Relaxed structures: Sn2GeSi

A uniaxial stress strained Sn2GeSi along [0001]. Positive strain is tensile. The atoms and the rest of the lattice relaxed, so that the only stress is the imposed one.

Sn2GeSi (R3m), -1% uniaxial strain along [0001], relaxed in LDA (VASP):
{"group": "R3m", "cell": {"a": 4.229, "c": 20.94}, "sites": [["Ge", "3a", 0, 0, 0.2439], ["Si", "3a", 0, 0, 0.8797], ["Sn", "3a", 0, 0, 0.3686], ["Sn", "3a", 0, 0, 0.7577]]}

Sn2GeSi (R3m), -2% uniaxial strain along [0001], relaxed in LDA (VASP):
{"group": "R3m", "cell": {"a": 4.242, "c": 20.728}, "sites": [["Ge", "3a", 0, 0, 0.2435], ["Si", "3a", 0, 0, 0.8802], ["Sn", "3a", 0, 0, 0.3689], ["Sn", "3a", 0, 0, 0.7574]]}

Sn2GeSi (R3m), -3% uniaxial strain along [0001], relaxed in LDA (VASP):
{"group": "R3m", "cell": {"a": 4.255, "c": 20.517}, "sites": [["Ge", "3a", 0, 0, 0.757], ["Si", "3a", 0, 0, 0.1192], ["Sn", "3a", 0, 0, 0.2428], ["Sn", "3a", 0, 0, 0.6309]]}

Sn2GeSi (R3m), -3% uniaxial strain along [0001], other dimensions held, relaxed in LDA (VASP):
{"group": "R3m", "cell": {"a": 4.216, "c": 20.517}, "sites": [["Ge", "3a", 0, 0, 0.7569], ["Si", "3a", 0, 0, 0.1193], ["Sn", "3a", 0, 0, 0.2425], ["Sn", "3a", 0, 0, 0.6313]]}
